Relaxed structures: Ta2VC2

In Ta2VC2, every V atom was replaced by Ti or Cr. Each began in the structure of Ta2VC2, and the atoms and the lattice relaxed within its symmetry.

Ta2VC2 (R-3m), relaxed in PBEsol (Quantum ESPRESSO):
{"group": "R-3m", "cell": {"a": 3.066, "c": 21.497}, "sites": [["C", "6c", 0, 0, 0.388], ["Ta", "6c", 0, 0, 0.2234], ["V", "3a", 0, 0, 0]]}

Ta2TiC2 (R-3m), held on the lattice of Ta2VC2, relaxed in PBEsol (Quantum ESPRESSO):
{"group": "R-3m", "cell": {"a": 3.066, "c": 21.497}, "sites": [["C", "6c", 0, 0, 0.3905], ["Ta", "6c", 0, 0, 0.2216], ["Ti", "3a", 0, 0, 0]]}
